Relaxed structures: Ir2CoNiSi2

In Ir2CoNiSi2, every Ni atom was replaced by Ru, Pd or Pt. Each began in the structure of Ir2CoNiSi2, and the atoms and the lattice relaxed within its symmetry.

Ir2CoNiSi2 (P3m1), unstable to distortion according to a learned potential, relaxed in PBEsol:
{"group": "P3m1", "cell": {"a": 3.989, "c": 10.448}, "sites": [["Co", "1a", 0, 0, 0.2495], ["Co", "1c", "2/3", "1/3", 0.8757], ["Ir", "1a", 0, 0, 0.0048], ["Ir", "1a", 0, 0, 0.744], ["Ir", "1b", "1/3", "2/3", 0.5896], ["Ir", "1c", "2/3", "1/3", 0.386], ["Ni", "1a", 0, 0, 0.4895], ["Ni", "1b", "1/3", "2/3", 0.131], ["Si", "1b", "1/3", "2/3", 0.3507], ["Si", "1b", "1/3", "2/3", 0.891], ["Si", "1c", "2/3", "1/3", 0.1357], ["Si", "1c", "2/3", "1/3", 0.6526]]}

Ir2CoRuSi2 (P3m1), relaxed in PBEsol:
{"group": "P3m1", "cell": {"a": 4.033, "c": 10.832}, "sites": [["Co", "1a", 0, 0, 0.2459], ["Co", "1c", "2/3", "1/3", 0.8819], ["Ir", "1a", 0, 0, 0.0123], ["Ir", "1a", 0, 0, 0.7595], ["Ir", "1b", "1/3", "2/3", 0.62], ["Ir", "1c", "2/3", "1/3", 0.3201], ["Ru", "1a", 0, 0, 0.475], ["Ru", "1b", "1/3", "2/3", 0.1708], ["Si", "1b", "1/3", "2/3", 0.3989], ["Si", "1b", "1/3", "2/3", 0.8688], ["Si", "1c", "2/3", "1/3", 0.0942], ["Si", "1c", "2/3", "1/3", 0.6525]]}

Ir2CoPdSi2 (P3m1), spin-polarized, relaxed in PBEsol:
{"group": "P3m1", "cell": {"a": 4.035, "c": 11.02}, "sites": [["Co", "1a", 0, 0, 0.2443], ["Co", "1c", "2/3", "1/3", 0.886], ["Ir", "1a", 0, 0, 0.0107], ["Ir", "1a", 0, 0, 0.7613], ["Ir", "1b", "1/3", "2/3", 0.6163], ["Ir", "1c", "2/3", "1/3", 0.3261], ["Pd", "1a", 0, 0, 0.4784], ["Pd", "1b", "1/3", "2/3", 0.1495], ["Si", "1b", "1/3", "2/3", 0.3929], ["Si", "1b", "1/3", "2/3", 0.8684], ["Si", "1c", "2/3", "1/3", 0.0986], ["Si", "1c", "2/3", "1/3", 0.6676]]}

Ir2CoPtSi2 (P3m1), spin-polarized, unstable to distortion according to a learned potential, relaxed in PBEsol:
{"group": "P3m1", "cell": {"a": 4.026, "c": 11.159}, "sites": [["Co", "1a", 0, 0, 0.2426], ["Co", "1c", "2/3", "1/3", 0.8864], ["Ir", "1a", 0, 0, 0.0084], ["Ir", "1a", 0, 0, 0.7619], ["Ir", "1b", "1/3", "2/3", 0.617], ["Ir", "1c", "2/3", "1/3", 0.3323], ["Pt", "1a", 0, 0, 0.4762], ["Pt", "1b", "1/3", "2/3", 0.1469], ["Si", "1b", "1/3", "2/3", 0.3942], ["Si", "1b", "1/3", "2/3", 0.8665], ["Si", "1c", "2/3", "1/3", 0.0983], ["Si", "1c", "2/3", "1/3", 0.6692]]}

Ir2CoPdSi2 (P3m1), held on the lattice of Ir2CoNiSi2, spin-polarized, relaxed in r2SCAN:
{"group": "P3m1", "cell": {"a": 3.988, "c": 10.529}, "sites": [["Co", "1a", 0, 0, 0.2446], ["Co", "1c", "2/3", "1/3", 0.8858], ["Ir", "1a", 0, 0, 0.0081], ["Ir", "1a", 0, 0, 0.7578], ["Ir", "1b", "1/3", "2/3", 0.6155], ["Ir", "1c", "2/3", "1/3", 0.3306], ["Pd", "1a", 0, 0, 0.4811], ["Pd", "1b", "1/3", "2/3", 0.1497], ["Si", "1b", "1/3", "2/3", 0.3905], ["Si", "1b", "1/3", "2/3", 0.8709], ["Si", "1c", "2/3", "1/3", 0.1014], ["Si", "1c", "2/3", "1/3", 0.6641]]}

Ir2CoPdSi2 (P3m1), held on the lattice of Ir2CoNiSi2, spin-polarized, relaxed in PBEsol:
{"group": "P3m1", "cell": {"a": 3.989, "c": 10.448}, "sites": [["Co", "1a", 0, 0, 0.2443], ["Co", "1c", "2/3", "1/3", 0.8846], ["Ir", "1a", 0, 0, 0.0076], ["Ir", "1a", 0, 0, 0.7573], ["Ir", "1b", "1/3", "2/3", 0.6154], ["Ir", "1c", "2/3", "1/3", 0.3373], ["Pd", "1a", 0, 0, 0.4828], ["Pd", "1b", "1/3", "2/3", 0.1444], ["Si", "1b", "1/3", "2/3", 0.3863], ["Si", "1b", "1/3", "2/3", 0.8736], ["Si", "1c", "2/3", "1/3", 0.1057], ["Si", "1c", "2/3", "1/3", 0.6607]]}
